WRuIr2 (Pmm2)

This crystal was built from WMoIr2 (Pmm2; itself made from WIr by substitution) by replacing Mo by Ru.

Method
PBEsol: plane-wave DFT (VASP), gave the structure
MACE-MPA-0: machine-learned potential, relaxed for itself
PBE: plane-wave DFT (GPAW), relaxed for itself

Computing times, on virtual CPUs of a shared server
Method | k-points | One run
PBEsol (VASP) | 13×8×7 | not given
PBE (GPAW) | 13×8×7 | 2 min on 2 CPUs
r2SCAN (VASP) | 13×8×7 | not given
MACE-MPA-0 | n/a | under 1 s on 1 CPU
One run is the wall time to compute the 4-atom cell from scratch, at fixed geometry with those k-points, plus any analysis of its bands, orbitals and charges, which differs between methods.

The density of states is a broadened average over interpolated bands, and can be 20% or more from the value at the Fermi level itself. The Fermi velocity is from interpolated bands, which at times puts it 10 to 20% too low.

Structure
The crystal is orthorhombic (Pmm2). Its primitive cell in extended XYZ format, in Å:
4
Lattice="-2.7387 0 0 0 4.352 0 0 0 -4.7666" pbc="T T T"
Ru 0 0 -3.952
W 0 2.176 -0.76
Ir -1.369 0 -1.61
Ir -1.369 2.176 -3.211

Properties
Formation energy (eV/atom): PBEsol gives −0.265, MACE-MPA-0 gives −0.231, PBE gives −0.253
Volume per atom (Å³): PBEsol gives 14.20, MACE-MPA-0 gives 14.65, PBE gives 14.58
Bulk modulus (GPa): PBEsol gives 371, MACE-MPA-0 gives 382
Density of states at E_F (states/eV per atom): PBEsol gives 0.59, PBE gives 0.62
Shear modulus (GPa): PBEsol gives 214, MACE-MPA-0 gives 194
Debye temperature from elasticity (K): PBEsol gives 451, MACE-MPA-0 gives 434
Highest phonon at Γ (cm⁻¹): PBEsol gives 227, MACE-MPA-0 gives 182
Mean Fermi velocity (10⁵ m/s): PBEsol gives 5.0, PBE gives 4.8

It has no band gap in PBEsol, and the states at the Fermi level are mainly Ir d and Ru d.

Stability
At 0 K, PBEsol finds no imaginary vibration at the zone centre.